Relaxed structures: RbMgH2F

A uniaxial stress strained RbMgH2F along [110]. Positive strain is tensile. The atoms and the rest of the lattice relaxed, so that the only stress is the imposed one.

RbMgH2F (P4/mmm), relaxed in SOGGA11 (VASP):
{"group": "P4/mmm", "cell": {"a": 4.378, "c": 4.27}, "sites": [["F", "1c", 0.5, 0.5, 0], ["H", "2e", 0, 0.5, 0.5], ["Mg", "1d", 0.5, 0.5, 0.5], ["Rb", "1a", 0, 0, 0]]}

RbMgH2F (P4/mmm), relaxed in PBEsol+D4 (our DFT code):
{"group": "P4/mmm", "cell": {"a": 4.039, "c": 4.076}, "sites": [["F", "1c", 0.5, 0.5, 0], ["H", "2e", 0, 0.5, 0.5], ["Mg", "1d", 0.5, 0.5, 0.5], ["Rb", "1a", 0, 0, 0]]}

RbMgH2F (P4/mmm), relaxed in r2SCAN+D4+SOC (our DFT code):
{"group": "P4/mmm", "cell": {"a": 4.064, "c": 4.089}, "sites": [["F", "1c", 0.5, 0.5, 0], ["H", "2e", 0, 0.5, 0.5], ["Mg", "1d", 0.5, 0.5, 0.5], ["Rb", "1a", 0, 0, 0]]}

RbMgH2F (P4/mmm), +0.75% uniaxial strain along [110], relaxed in r2SCAN (our DFT code):
{"group": "Cmmm", "cell": {"a": 5.768, "b": 5.81, "c": 4.089}, "sites": [["F", "2b", 0, 0.5, 0], ["H", "4f", 0.25, 0.25, 0.5], ["Mg", "2c", 0, 0.5, 0.5], ["Rb", "2a", 0, 0, 0]]}

RbMgH2F (P4/mmm), +0.75% uniaxial strain along [110], relaxed in PBEsol (VASP):
{"group": "Cmmm", "cell": {"a": 5.742, "b": 5.784, "c": 4.072}, "sites": [["F", "2b", 0, 0.5, 0], ["H", "4f", 0.25, 0.25, 0.5], ["Mg", "2c", 0, 0.5, 0.5], ["Rb", "2a", 0, 0, 0]]}

RbMgH2F (P4/mmm), +0.75% uniaxial strain along [110], relaxed in SOGGA11 (VASP):
{"group": "Cmmm", "cell": {"a": 6.2, "b": 6.238, "c": 4.259}, "sites": [["F", "2b", 0, 0.5, 0], ["H", "4f", 0.25, 0.25, 0.5], ["Mg", "2c", 0, 0.5, 0.5], ["Rb", "2a", 0, 0, 0]]}

RbMgH2F (P4/mmm), +0.75% uniaxial strain along [110], relaxed in PBEsol+D4 (our DFT code):
{"group": "Cmmm", "cell": {"a": 5.712, "b": 5.755, "c": 4.069}, "sites": [["F", "2b", 0, 0.5, 0], ["H", "4f", 0.25, 0.25, 0.5], ["Mg", "2c", 0, 0.5, 0.5], ["Rb", "2a", 0, 0, 0]]}

RbMgH2F (P4/mmm), +0.75% uniaxial strain along [110], relaxed in r2SCAN+D4+SOC (our DFT code):
{"group": "Cmmm", "cell": {"a": 5.749, "b": 5.79, "c": 4.081}, "sites": [["F", "2b", 0, 0.5, 0], ["H", "4f", 0.25, 0.25, 0.5], ["Mg", "2c", 0, 0.5, 0.5], ["Rb", "2a", 0, 0, 0]]}

RbMgH2F (P4/mmm), +0.75% uniaxial strain along [110], relaxed in HSE06 (our DFT code):
{"group": "Cmmm", "cell": {"a": 5.803, "b": 5.844, "c": 4.084}, "sites": [["F", "2b", 0, 0.5, 0], ["H", "4f", 0.25, 0.25, 0.5], ["Mg", "2c", 0, 0.5, 0.5], ["Rb", "2a", 0, 0, 0]]}

RbMgH2F (P4/mmm), +0.75% uniaxial strain along [110], relaxed in LDA (CP2K):
{"group": "Cmmm", "cell": {"a": 5.572, "b": 5.615, "c": 4.087}, "sites": [["F", "2b", 0, 0.5, 0], ["H", "4f", 0.25, 0.25, 0.5], ["Mg", "2c", 0, 0.5, 0.5], ["Rb", "2a", 0, 0, 0]]}

RbMgH2F (P4/mmm), +1.5% uniaxial strain along [110], relaxed in r2SCAN (our DFT code):
{"group": "Cmmm", "cell": {"a": 5.771, "b": 5.853, "c": 4.081}, "sites": [["F", "2b", 0, 0.5, 0], ["H", "4f", 0.25, 0.25, 0.5], ["Mg", "2c", 0, 0.5, 0.5], ["Rb", "2a", 0, 0, 0]]}

RbMgH2F (P4/mmm), +1.5% uniaxial strain along [110], relaxed in PBEsol (VASP):
{"group": "Cmmm", "cell": {"a": 5.742, "b": 5.827, "c": 4.064}, "sites": [["F", "2b", 0, 0.5, 0], ["H", "4f", 0.25, 0.25, 0.5], ["Mg", "2c", 0, 0.5, 0.5], ["Rb", "2a", 0, 0, 0]]}

RbMgH2F (P4/mmm), +1.5% uniaxial strain along [110], relaxed in SOGGA11 (VASP):
{"group": "Cmmm", "cell": {"a": 6.208, "b": 6.284, "c": 4.249}, "sites": [["F", "2b", 0, 0.5, 0], ["H", "4f", 0.25, 0.25, 0.5], ["Mg", "2c", 0, 0.5, 0.5], ["Rb", "2a", 0, 0, 0]]}

RbMgH2F (P4/mmm), +1.5% uniaxial strain along [110], relaxed in PBEsol+D4 (our DFT code):
{"group": "Cmmm", "cell": {"a": 5.713, "b": 5.798, "c": 4.061}, "sites": [["F", "2b", 0, 0.5, 0], ["H", "4f", 0.25, 0.25, 0.5], ["Mg", "2c", 0, 0.5, 0.5], ["Rb", "2a", 0, 0, 0]]}

RbMgH2F (P4/mmm), +1.5% uniaxial strain along [110], relaxed in r2SCAN+D4+SOC (our DFT code):
{"group": "Cmmm", "cell": {"a": 5.751, "b": 5.833, "c": 4.072}, "sites": [["F", "2b", 0, 0.5, 0], ["H", "4f", 0.25, 0.25, 0.5], ["Mg", "2c", 0, 0.5, 0.5], ["Rb", "2a", 0, 0, 0]]}

RbMgH2F (P4/mmm), +1.5% uniaxial strain along [110], relaxed in HSE06 (our DFT code):
{"group": "Cmmm", "cell": {"a": 5.805, "b": 5.887, "c": 4.075}, "sites": [["F", "2b", 0, 0.5, 0], ["H", "4f", 0.25, 0.25, 0.5], ["Mg", "2c", 0, 0.5, 0.5], ["Rb", "2a", 0, 0, 0]]}

RbMgH2F (P4/mmm), +1.5% uniaxial strain along [110], relaxed in LDA (CP2K):
{"group": "Cmmm", "cell": {"a": 5.571, "b": 5.656, "c": 4.079}, "sites": [["F", "2b", 0, 0.5, 0], ["H", "4f", 0.25, 0.25, 0.5], ["Mg", "2c", 0, 0.5, 0.5], ["Rb", "2a", 0, 0, 0]]}

RbMgH2F (P4/mmm), +2.25% uniaxial strain along [110], relaxed in r2SCAN (our DFT code):
{"group": "Cmmm", "cell": {"a": 5.773, "b": 5.896, "c": 4.072}, "sites": [["F", "2b", 0, 0.5, 0], ["H", "4f", 0.25, 0.25, 0.5], ["Mg", "2c", 0, 0.5, 0.5], ["Rb", "2a", 0, 0, 0]]}

RbMgH2F (P4/mmm), +2.25% uniaxial strain along [110], relaxed in PBEsol (VASP):
{"group": "Cmmm", "cell": {"a": 5.743, "b": 5.87, "c": 4.056}, "sites": [["F", "2b", 0, 0.5, 0], ["H", "4f", 0.25, 0.25, 0.5], ["Mg", "2c", 0, 0.5, 0.5], ["Rb", "2a", 0, 0, 0]]}

RbMgH2F (P4/mmm), +2.25% uniaxial strain along [110], relaxed in SOGGA11 (VASP):
{"group": "Cmmm", "cell": {"a": 6.217, "b": 6.331, "c": 4.239}, "sites": [["F", "2b", 0, 0.5, 0], ["H", "4f", 0.25, 0.25, 0.5], ["Mg", "2c", 0, 0.5, 0.5], ["Rb", "2a", 0, 0, 0]]}

RbMgH2F (P4/mmm), +2.25% uniaxial strain along [110], relaxed in PBEsol+D4 (our DFT code):
{"group": "Cmmm", "cell": {"a": 5.714, "b": 5.84, "c": 4.054}, "sites": [["F", "2b", 0, 0.5, 0], ["H", "4f", 0.25, 0.25, 0.5], ["Mg", "2c", 0, 0.5, 0.5], ["Rb", "2a", 0, 0, 0]]}

RbMgH2F (P4/mmm), +2.25% uniaxial strain along [110], relaxed in r2SCAN+D4+SOC (our DFT code):
{"group": "Cmmm", "cell": {"a": 5.753, "b": 5.876, "c": 4.064}, "sites": [["F", "2b", 0, 0.5, 0], ["H", "4f", 0.25, 0.25, 0.5], ["Mg", "2c", 0, 0.5, 0.5], ["Rb", "2a", 0, 0, 0]]}

RbMgH2F (P4/mmm), +2.25% uniaxial strain along [110], relaxed in HSE06 (our DFT code):
{"group": "Cmmm", "cell": {"a": 5.808, "b": 5.931, "c": 4.067}, "sites": [["F", "2b", 0, 0.5, 0], ["H", "4f", 0.25, 0.25, 0.5], ["Mg", "2c", 0, 0.5, 0.5], ["Rb", "2a", 0, 0, 0]]}

RbMgH2F (P4/mmm), +2.25% uniaxial strain along [110], relaxed in LDA (CP2K):
{"group": "Cmmm", "cell": {"a": 5.57, "b": 5.698, "c": 4.071}, "sites": [["F", "2b", 0, 0.5, 0], ["H", "4f", 0.25, 0.25, 0.5], ["Mg", "2c", 0, 0.5, 0.5], ["Rb", "2a", 0, 0, 0]]}

RbMgH2F (P4/mmm), +2.25% uniaxial strain along [110], other dimensions held, relaxed in r2SCAN (our DFT code):
{"group": "Cmmm", "cell": {"a": 5.766, "b": 5.896, "c": 4.098}, "sites": [["F", "2b", 0, 0.5, 0], ["H", "4f", 0.25, 0.25, 0.5], ["Mg", "2c", 0, 0.5, 0.5], ["Rb", "2a", 0, 0, 0]]}

RbMgH2F (P4/mmm), +2.25% uniaxial strain along [110], other dimensions held, relaxed in PBEsol (VASP):
{"group": "Cmmm", "cell": {"a": 5.741, "b": 5.87, "c": 4.079}, "sites": [["F", "2b", 0, 0.5, 0], ["H", "4f", 0.25, 0.25, 0.5], ["Mg", "2c", 0, 0.5, 0.5], ["Rb", "2a", 0, 0, 0]]}

RbMgH2F (P4/mmm), +2.25% uniaxial strain along [110], other dimensions held, relaxed in SOGGA11 (VASP):
{"group": "Cmmm", "cell": {"a": 6.191, "b": 6.331, "c": 4.27}, "sites": [["F", "2b", 0, 0.5, 0], ["H", "4f", 0.25, 0.25, 0.5], ["Mg", "2c", 0, 0.5, 0.5], ["Rb", "2a", 0, 0, 0]]}

RbMgH2F (P4/mmm), +2.25% uniaxial strain along [110], other dimensions held, relaxed in PBEsol+D4 (our DFT code):
{"group": "Cmmm", "cell": {"a": 5.712, "b": 5.84, "c": 4.076}, "sites": [["F", "2b", 0, 0.5, 0], ["H", "4f", 0.25, 0.25, 0.5], ["Mg", "2c", 0, 0.5, 0.5], ["Rb", "2a", 0, 0, 0]]}

RbMgH2F (P4/mmm), +2.25% uniaxial strain along [110], other dimensions held, relaxed in r2SCAN+D4+SOC (our DFT code):
{"group": "Cmmm", "cell": {"a": 5.747, "b": 5.876, "c": 4.089}, "sites": [["F", "2b", 0, 0.5, 0], ["H", "4f", 0.25, 0.25, 0.5], ["Mg", "2c", 0, 0.5, 0.5], ["Rb", "2a", 0, 0, 0]]}

RbMgH2F (P4/mmm), +2.25% uniaxial strain along [110], other dimensions held, relaxed in HSE06 (our DFT code):
{"group": "Cmmm", "cell": {"a": 5.8, "b": 5.931, "c": 4.093}, "sites": [["F", "2b", 0, 0.5, 0], ["H", "4f", 0.25, 0.25, 0.5], ["Mg", "2c", 0, 0.5, 0.5], ["Rb", "2a", 0, 0, 0]]}

RbMgH2F (P4/mmm), +2.25% uniaxial strain along [110], other dimensions held, relaxed in LDA (CP2K):
{"group": "Cmmm", "cell": {"a": 5.573, "b": 5.698, "c": 4.094}, "sites": [["F", "2b", 0, 0.5, 0], ["H", "4f", 0.25, 0.25, 0.5], ["Mg", "2c", 0, 0.5, 0.5], ["Rb", "2a", 0, 0, 0]]}
